Relaxed structures: Fe2STe

A uniaxial stress strained a sheet of Fe2STe in its plane, at right angles to a shortest lattice vector. Positive strain is tensile. The atoms and the rest of the lattice relaxed, so that the only stress is the imposed one.

A sheet of Fe2STe, relaxed in PBEsol (VASP) (doubtful):
8
Lattice="0 3.6543 0 -7.2476 0 0 0 0 16.5876" pbc="T T F"
Te -2.731 2.741 6.673
S -6.337 2.741 7.133
Fe -6.377 0.914 8.278
Fe -2.674 0.914 8.288
Fe -4.574 2.741 8.3
Fe -0.871 2.741 8.309
S -0.91 0.914 9.454
Te -4.516 0.914 9.915

A sheet of Fe2STe, +1.2% uniaxial strain in its plane, at right angles to a shortest lattice vector, relaxed in PBEsol (VASP) (doubtful):
8
Lattice="0 3.6582 0 -7.2264 0 0 0 0 16.5876" pbc="T T F"
Te -2.724 2.744 6.671
S -6.319 2.744 7.132
Fe -6.357 0.915 8.275
Fe -2.667 0.915 8.285
Fe -4.559 2.744 8.303
Fe -0.869 2.744 8.312
S -0.908 0.915 9.455
Te -4.503 0.915 9.917

A sheet of Fe2STe, +2.4% uniaxial strain in its plane, at right angles to a shortest lattice vector, relaxed in PBEsol (VASP) (doubtful):
8
Lattice="0 3.6424 0 -7.3121 0 0 0 0 16.5876" pbc="T T F"
Te -2.757 2.732 6.679
S -6.394 2.732 7.139
Fe -6.435 0.911 8.287
Fe -2.695 0.911 8.297
Fe -4.617 2.732 8.291
Fe -0.877 2.732 8.3
S -0.918 0.911 9.449
Te -4.555 0.911 9.908

A sheet of Fe2STe, +4.8% uniaxial strain in its plane, at right angles to a shortest lattice vector, relaxed in PBEsol (VASP) (doubtful):
8
Lattice="0 3.6086 0 -7.4835 0 0 0 0 16.5876" pbc="T T F"
Te -2.826 2.706 6.696
S -6.544 2.706 7.152
Fe -6.591 0.902 8.315
Fe -2.75 0.902 8.322
Fe -4.734 2.706 8.265
Fe -0.893 2.706 8.272
S -0.94 0.902 9.435
Te -4.658 0.902 9.892

A sheet of Fe2STe, +4.8% uniaxial strain in its plane, at right angles to a shortest lattice vector, other dimensions held, relaxed in PBEsol (VASP) (doubtful):
8
Lattice="0 3.6051 0 -7.4835 0 0 0 0 16.5876" pbc="T T F"
Te -2.826 2.704 6.694
S -6.543 2.704 7.152
Fe -6.59 0.901 8.317
Fe -2.75 0.901 8.323
Fe -4.733 2.704 8.265
Fe -0.893 2.704 8.271
S -0.94 0.901 9.435
Te -4.658 0.901 9.893
